Relaxed structures: Ta5Si3

The amount of Pb in Ta5Si3 was varied, by putting it in place of one Si atom (9-fold site) in cells of 32 and 16 atoms. In each cell the atoms and the lattice relaxed.

Ta5Si3 (I4/mcm), relaxed in r2SCAN+rVV10+SOC:
{"group": "I4/mcm", "cell": {"a": 6.51, "c": 11.833}, "sites": [["Si", "4a", 0, 0, 0.25], ["Si", "8h", 0.1297, 0.3703, 0], ["Ta", "4c", 0, 0, 0], ["Ta", "16l", 0.1649, 0.3351, 0.35]]}

Ta5Si3 (I4/mcm), relaxed in HSEsol:
{"group": "I4/mcm", "cell": {"a": 6.484, "c": 11.79}, "sites": [["Si", "4a", 0, 0, 0.25], ["Si", "8h", 0.1299, 0.3701, 0], ["Ta", "4c", 0, 0, 0], ["Ta", "16l", 0.1649, 0.3351, 0.3501]]}

Pb substituting for Si (9-fold site) in Ta5Si3 (I4/mcm), 8.33% Pb, relaxed in r2SCAN:
{"group": "Amm2", "cell": {"a": 9.305, "b": 11.933, "c": 9.327}, "sites": [["Pb", "2b", 0.5, 0, 0.6112], ["Si", "2a", 0, 0, 0.1177], ["Si", "2a", 0, 0, 0.3751], ["Si", "2b", 0.5, 0, 0.8878], ["Si", "4c", 0.1301, 0, 0.7503], ["Si", "4c", 0.3695, 0, 0.25], ["Si", "8f", 0.2486, 0.2475, 0.5032], ["Ta", "4c", 0.2394, 0, 0.4945], ["Ta", "4c", 0.2491, 0, 0.0008], ["Ta", "4d", 0, 0.1486, 0.5848], ["Ta", "4d", 0, 0.1502, 0.9147], ["Ta", "4e", 0.5, 0.1497, 0.0849], ["Ta", "4e", 0.5, 0.1611, 0.3989], ["Ta", "8f", 0.1638, 0.1496, 0.2498], ["Ta", "8f", 0.329, 0.1542, 0.7596]]}

Pb substituting for Si (9-fold site) in Ta5Si3 (I4/mcm), 8.33% Pb, relaxed in PBEsol:
{"group": "Amm2", "cell": {"a": 9.271, "b": 11.887, "c": 9.289}, "sites": [["Pb", "2b", 0.5, 0, 0.6108], ["Si", "2a", 0, 0, 0.117], ["Si", "2a", 0, 0, 0.3755], ["Si", "2b", 0.5, 0, 0.8882], ["Si", "4c", 0.1307, 0, 0.7503], ["Si", "4c", 0.369, 0, 0.2501], ["Si", "8f", 0.2486, 0.2473, 0.5032], ["Ta", "4c", 0.2394, 0, 0.4947], ["Ta", "4c", 0.2492, 0, 0.0008], ["Ta", "4d", 0, 0.149, 0.5851], ["Ta", "4d", 0, 0.1508, 0.9143], ["Ta", "4e", 0.5, 0.1501, 0.0852], ["Ta", "4e", 0.5, 0.1615, 0.3986], ["Ta", "8f", 0.1634, 0.15, 0.2497], ["Ta", "8f", 0.3295, 0.1544, 0.7596]]}

Pb substituting for Si (9-fold site) in Ta5Si3 (I4/mcm), 8.33% Pb, relaxed in HSE06:
{"group": "Amm2", "cell": {"a": 9.293, "b": 11.936, "c": 9.312}, "sites": [["Pb", "2b", 0.5, 0, 0.6117], ["Si", "2a", 0, 0, 0.1174], ["Si", "2a", 0, 0, 0.3753], ["Si", "2b", 0.5, 0, 0.8879], ["Si", "4c", 0.1303, 0, 0.7503], ["Si", "4c", 0.3693, 0, 0.25], ["Si", "8f", 0.2486, 0.2475, 0.5031], ["Ta", "4c", 0.2396, 0, 0.4946], ["Ta", "4c", 0.2492, 0, 0.0008], ["Ta", "4d", 0, 0.1487, 0.5848], ["Ta", "4d", 0, 0.1504, 0.9145], ["Ta", "4e", 0.5, 0.1497, 0.0851], ["Ta", "4e", 0.5, 0.1609, 0.3994], ["Ta", "8f", 0.1637, 0.1497, 0.2499], ["Ta", "8f", 0.3293, 0.1543, 0.7592]]}

Pb substituting for Si (9-fold site) in Ta5Si3 (I4/mcm), 8.33% Pb, relaxed in HSEsol:
{"group": "Amm2", "cell": {"a": 9.243, "b": 11.858, "c": 9.261}, "sites": [["Pb", "2b", 0.5, 0, 0.6118], ["Si", "2a", 0, 0, 0.1175], ["Si", "2a", 0, 0, 0.3754], ["Si", "2b", 0.5, 0, 0.8879], ["Si", "4c", 0.1303, 0, 0.7503], ["Si", "4c", 0.3693, 0, 0.25], ["Si", "8f", 0.2486, 0.2475, 0.503], ["Ta", "4c", 0.2398, 0, 0.4947], ["Ta", "4c", 0.2492, 0, 0.0007], ["Ta", "4d", 0, 0.1487, 0.5848], ["Ta", "4d", 0, 0.1504, 0.9145], ["Ta", "4e", 0.5, 0.1499, 0.0851], ["Ta", "4e", 0.5, 0.1606, 0.3997], ["Ta", "8f", 0.1637, 0.1497, 0.2499], ["Ta", "8f", 0.3294, 0.1542, 0.7591]]}

Pb substituting for Si (9-fold site) in Ta5Si3 (I4/mcm), 16.7% Pb, relaxed in r2SCAN:
{"group": "Fmm2", "cell": {"a": 9.378, "b": 12.021, "c": 9.42}, "sites": [["Pb", "4a", 0, 0, 0.6415], ["Si", "4a", 0, 0, 0.367], ["Si", "8b", 0.25, 0.25, 0.2435], ["Si", "8d", 0.1314, 0, 0.9997], ["Ta", "8c", 0, 0.1481, 0.166], ["Ta", "8c", 0, 0.1623, 0.8521], ["Ta", "8d", 0.2401, 0, 0.2547], ["Ta", "16e", 0.1689, 0.1546, 0.4899]]}

Pb substituting for Si (9-fold site) in Ta5Si3 (I4/mcm), 16.7% Pb, relaxed in PBEsol:
{"group": "Fmm2", "cell": {"a": 9.345, "b": 11.973, "c": 9.377}, "sites": [["Pb", "4a", 0, 0, 0.6421], ["Si", "4a", 0, 0, 0.3668], ["Si", "8b", 0.25, 0.25, 0.2434], ["Si", "8d", 0.132, 0, 0.9995], ["Ta", "8c", 0, 0.1485, 0.1657], ["Ta", "8c", 0, 0.1627, 0.8524], ["Ta", "8d", 0.24, 0, 0.2545], ["Ta", "16e", 0.1684, 0.1548, 0.4901]]}

Pb substituting for Si (9-fold site) in Ta5Si3 (I4/mcm), 16.7% Pb, relaxed in r2SCAN+rVV10+SOC:
{"group": "Fmm2", "cell": {"a": 9.349, "b": 11.982, "c": 9.395}, "sites": [["Pb", "4a", 0, 0, 0.6411], ["Si", "4a", 0, 0, 0.3666], ["Si", "8b", 0.25, 0.25, 0.2436], ["Si", "8d", 0.1315, 0, 0.9998], ["Ta", "8c", 0, 0.1484, 0.1659], ["Ta", "8c", 0, 0.1617, 0.8518], ["Ta", "8d", 0.2404, 0, 0.2547], ["Ta", "16e", 0.1686, 0.1545, 0.4901]]}

Pb substituting for Si (9-fold site) in Ta5Si3 (I4/mcm), 16.7% Pb, relaxed in HSE06:
{"group": "Fmm2", "cell": {"a": 9.364, "b": 12.025, "c": 9.402}, "sites": [["Pb", "4a", 0, 0, 0.3589], ["Si", "4a", 0, 0, 0.633], ["Si", "8b", 0.25, 0.25, 0.2564], ["Si", "8d", 0.1317, 0, 0.0004], ["Ta", "8c", 0, 0.1482, 0.834], ["Ta", "8c", 0, 0.1622, 0.1483], ["Ta", "8d", 0.2402, 0, 0.7454], ["Ta", "16e", 0.1687, 0.1547, 0.5098]]}

Pb substituting for Si (9-fold site) in Ta5Si3 (I4/mcm), 16.7% Pb, relaxed in HSEsol:
{"group": "Fmm2", "cell": {"a": 9.311, "b": 11.943, "c": 9.349}, "sites": [["Pb", "4a", 0, 0, 0.3591], ["Si", "4a", 0, 0, 0.6331], ["Si", "8b", 0.25, 0.25, 0.2563], ["Si", "8d", 0.1316, 0, 0.0003], ["Ta", "8c", 0, 0.1483, 0.8341], ["Ta", "8c", 0, 0.1618, 0.1486], ["Ta", "8d", 0.2404, 0, 0.7454], ["Ta", "16e", 0.1687, 0.1546, 0.5096]]}
